Relaxed structures: Au4Ag5

Films of Au4Ag5 were cut with (100) or (110) faces. Each has the bulk's composition, and bare surfaces. Indices refer to the conventional cell of the ordered crystal (I4/mmm). On the cubic axes of the simpler crystal in which Ag and Au aren't told apart, (100) is of the type {110} and (110) is of the type {100}. The in-plane lattice was held at the bulk's, and all atoms relaxed.

The (100) surface of Au4Ag5 (I4/mmm), 8.6 Å film, relaxed in r2SCAN (VASP) (doubtful):
18
Lattice="8.7344 0 0 0 4.1063 0 0 0 20.2491" pbc="T T F"
Ag 2.906 0 6.549
Ag 5.829 0 6.549
Au 0 0 6.666
Au 1.482 2.053 7.885
Ag 4.367 2.053 7.85
Au 7.253 2.053 7.885
Ag 2.9 0 9.4
Ag 5.835 0 9.4
Au 0 0 9.512
Au 4.367 2.053 10.737
Ag 1.468 2.053 10.849
Ag 7.267 2.053 10.849
Ag 0 0 12.399
Au 2.886 0 12.364
Au 5.849 0 12.364
Au 4.367 2.053 13.583
Ag 1.462 2.053 13.7
Ag 7.273 2.053 13.7

The (100) surface of Au4Ag5 (I4/mmm), 8.6 Å film, relaxed in PBEsol (VASP):
18
Lattice="8.6288 0 0 0 4.0514 0 0 0 20.2491" pbc="T T F"
Ag 2.865 0 6.595
Ag 5.763 0 6.595
Au 0 0 6.691
Au 1.457 2.026 7.924
Ag 4.314 2.026 7.882
Au 7.171 2.026 7.924
Ag 2.871 0 9.41
Ag 5.758 0 9.41
Au 0 0 9.5
Au 4.314 2.026 10.749
Ag 1.444 2.026 10.839
Ag 7.185 2.026 10.839
Au 2.857 0 12.325
Au 5.772 0 12.325
Ag 0 0 12.367
Au 4.314 2.026 13.559
Ag 1.449 2.026 13.654
Ag 7.18 2.026 13.654

The (110) surface of Au4Ag5 (I4/mmm), 12.2 Å film, relaxed in PBEsol (VASP):
18
Lattice="6.429 0.0023 0 -1.278 3.8446 0 0 0 23.184" pbc="T T F"
Ag 0 0 6.489
Au 3.843 1.277 6.559
Au 1.308 2.569 6.559
Ag 1.911 0.635 8.543
Ag -0.639 1.922 8.512
Ag 3.24 3.212 8.543
Ag 0 0 10.574
Au 3.87 1.286 10.563
Au 1.281 2.561 10.563
Au 1.92 0.638 12.621
Ag -0.639 1.922 12.61
Au 3.231 3.209 12.621
Ag 3.879 1.289 14.641
Ag 1.272 2.557 14.641
Ag 0 0 14.672
Au 1.947 0.647 16.625
Au 3.204 3.2 16.625
Ag -0.639 1.922 16.695
